Relaxed structures: FeB

A uniaxial stress strained FeB along [010]. Positive strain is tensile. The atoms and the rest of the lattice relaxed, so that the only stress is the imposed one.

FeB (Pnma), +0.75% uniaxial strain along [010], spin-polarized, relaxed in PBE (VASP):
{"group": "Pnma", "cell": {"a": 5.39, "b": 2.967, "c": 3.989}, "sites": [["B", "4c", 0.0346, 0.25, 0.8812], ["Fe", "4c", 0.1777, 0.25, 0.3793]]}

FeB (Pnma), +1.5% uniaxial strain along [010], spin-polarized, relaxed in PBE (VASP):
{"group": "Pnma", "cell": {"a": 5.367, "b": 2.99, "c": 3.983}, "sites": [["B", "4c", 0.0347, 0.25, 0.8813], ["Fe", "4c", 0.1775, 0.25, 0.379]]}

FeB (Pnma), +2.25% uniaxial strain along [010], spin-polarized, relaxed in PBE (VASP):
{"group": "Pnma", "cell": {"a": 5.342, "b": 3.012, "c": 3.977}, "sites": [["B", "4c", 0.0348, 0.25, 0.8813], ["Fe", "4c", 0.1773, 0.25, 0.3787]]}

FeB (Pnma), +2.25% uniaxial strain along [010], other dimensions held, spin-polarized, relaxed in PBE (VASP):
{"group": "Pnma", "cell": {"a": 5.412, "b": 3.012, "c": 3.995}, "sites": [["B", "4c", 0.0345, 0.25, 0.8819], ["Fe", "4c", 0.1778, 0.25, 0.3794]]}
